Crystal record: Ti2TlN (R3m)

This crystal was built from Ti2InN (R3m) by replacing In by Tl.

r2SCAN: meta-GGA DFT (VASP), gave the structure
HSE06: hybrid DFT (VASP), at the r2SCAN geometry
PBEsol: plane-wave DFT (VASP), relaxed for itself
MACE-MPA-0: machine-learned potential, relaxed for itself

Computing times, on virtual CPUs of a shared Intel Xeon server
Method | k-points | One run
r2SCAN (VASP) | 13×13×13 | not given
r2SCAN (GPAW) | 13×13×13 | 22 min on 8 CPUs
PBEsol (VASP) | 13×13×13 | not given
revTPSS (VASP) | 13×13×13 | not given
HSE06 (VASP) | 10×10×10 | not given
RPA@PBEsol (VASP) | n/a | not given
MACE-MPA-0 | n/a | under 1 s on 1 CPU
One run is the wall time to compute the 4-atom cell from scratch, at fixed geometry with those k-points, plus any analysis of its bands, orbitals and charges, which differs between methods. HSE06 (VASP) takes its exact exchange from every second k-point along each axis. The RPA's time for a cell covers about twenty starts of its program, on the primitive cell and several k-meshes, which count as one run.

The Fermi velocity is from interpolated bands, which at times puts it 10 to 20% too low. HSE06 tends to make a metal's bands too wide and its moments too large, so a GGA is often nearer to measurement. The density of states is a broadened average over interpolated bands, and can be 20% or more from the value at the Fermi level itself.

The crystal is trigonal (R3m). Its primitive cell in fractional coordinates:
a, b, c = 3.128, 3.128, 7.2 Å; α, β, γ = 90°, 102.54°, 120°
N 0.7701 0.3851 0.1552
Ti 0.0026 0.0013 0.0039
Ti 0.5415 0.7708 0.3123
Tl 0.1064 0.5532 0.6595

Property | Method and value
Formation energy (eV/atom) | r2SCAN gives −1.064, PBEsol gives −1.102, MACE-MPA-0 gives −0.959
Volume per atom (Å³) | r2SCAN gives 14.76, PBEsol gives 14.43, MACE-MPA-0 gives 14.94
Bulk modulus (GPa) | MACE-MPA-0 gives 143
Density of states at E_F (states/eV per atom) | r2SCAN gives 0.59, HSE06 gives 0.37, PBEsol gives 0.56
Mean Fermi velocity (10⁵ m/s) | r2SCAN gives 2.7, HSE06 gives 4.8, PBEsol gives 2.6

It has no band gap in r2SCAN, and the states at the Fermi level are mainly Ti d. It has none in HSE06 either.

At 0 K, MACE-MPA-0 finds no imaginary vibration in a supercell of 64 atoms. The RPA's numerical error is about 5 meV per atom in a crystal with a clear gap and 15 in one without (40 in a magnetic metal), or at times three times that, so it doesn't resolve smaller differences. In RPA@PBEsol (VASP), at the r2SCAN geometry and so with some strain energy, this crystal's formation energy from the elements is −0.951 eV/atom.